Relaxed structures: CdZn5O6

In CdZn5O6, every O atom was replaced by S, Se or Te. Each began in the structure of CdZn5O6, and the atoms and the lattice relaxed within its symmetry.

CdZn5Se6 (P3m1), relaxed in PBE:
{"group": "P3m1", "cell": {"a": 4.095, "c": 20.278}, "sites": [["Cd", "1a", 0, 0, 0.1703], ["Se", "1a", 0, 0, 0.3018], ["Se", "1a", 0, 0, 0.6275], ["Se", "1a", 0, 0, 0.9531], ["Se", "1b", "1/3", "2/3", 0.1151], ["Se", "1b", "1/3", "2/3", 0.4647], ["Se", "1b", "1/3", "2/3", 0.7903], ["Zn", "1a", 0, 0, 0.5048], ["Zn", "1a", 0, 0, 0.8305], ["Zn", "1b", "1/3", "2/3", 0.342], ["Zn", "1b", "1/3", "2/3", 0.6676], ["Zn", "1b", "1/3", "2/3", 0.9929]]}

CdZn5Te6 (P3m1), relaxed in PBE:
{"group": "P3m1", "cell": {"a": 4.406, "c": 21.838}, "sites": [["Cd", "1a", 0, 0, 0.1701], ["Te", "1a", 0, 0, 0.3004], ["Te", "1a", 0, 0, 0.6271], ["Te", "1a", 0, 0, 0.954], ["Te", "1b", "1/3", "2/3", 0.1166], ["Te", "1b", "1/3", "2/3", 0.4638], ["Te", "1b", "1/3", "2/3", 0.7905], ["Zn", "1a", 0, 0, 0.5043], ["Zn", "1a", 0, 0, 0.8311], ["Zn", "1b", "1/3", "2/3", 0.3408], ["Zn", "1b", "1/3", "2/3", 0.6677], ["Zn", "1b", "1/3", "2/3", 0.9941]]}
